Relaxed structures: Ni2Cu

Films of Ni2Cu with (11-20) faces were cut to different thicknesses. Each has the bulk's composition, and bare surfaces. Indices refer to the conventional cell of the ordered crystal (P-3m1). On the cubic axes of the simpler crystal in which Ni and Cu aren't told apart, (11-20) is of the type {110}. The in-plane lattice was held at the bulk's, and all atoms relaxed.

The (11-20) surface of Ni2Cu (P-3m1), 3.8 Å film, spin-polarized, relaxed in PBE (VASP):
9
Lattice="6.1784 0 0 0 4.3395 0 0 0 15.5028" pbc="T T F"
Cu 0 2.17 6.507
Ni 2.099 0.72 6.608
Ni 4.08 3.62 6.608
Cu 0 0 7.751
Ni 4.115 1.466 7.751
Ni 2.064 2.873 7.751
Ni 2.099 0.72 8.894
Ni 4.08 3.62 8.894
Cu 0 2.17 8.995

The (11-20) surface of Ni2Cu (P-3m1), 5.0 Å film, spin-polarized, relaxed in PBE (VASP):
12
Lattice="6.1784 0 0 0 4.3395 0 0 0 16.7543" pbc="T T F"
Cu 0 2.17 6.515
Ni 2.1 0.721 6.624
Ni 4.079 3.618 6.624
Cu 0 0 7.692
Ni 4.105 1.472 7.725
Ni 2.074 2.867 7.725
Ni 2.074 0.697 9.029
Ni 4.105 3.642 9.029
Cu 0 2.17 9.062
Ni 4.079 1.448 10.13
Ni 2.1 2.891 10.13
Cu 0 0 10.24

The (11-20) surface of Ni2Cu (P-3m1), 6.3 Å film, spin-polarized, relaxed in PBE (VASP):
15
Lattice="6.1784 0 0 0 4.3395 0 0 0 18.0057" pbc="T T F"
Cu 0 2.17 6.494
Ni 2.107 0.721 6.625
Ni 4.071 3.619 6.625
Cu 0 0 7.689
Ni 4.108 1.463 7.716
Ni 2.07 2.877 7.716
Ni 2.084 0.716 9.003
Cu 0 2.17 9.003
Ni 4.094 3.623 9.003
Cu 0 0 10.317
Ni 4.108 1.463 10.29
Ni 2.07 2.877 10.29
Ni 2.107 0.721 11.381
Ni 4.071 3.619 11.381
Cu 0 2.17 11.512
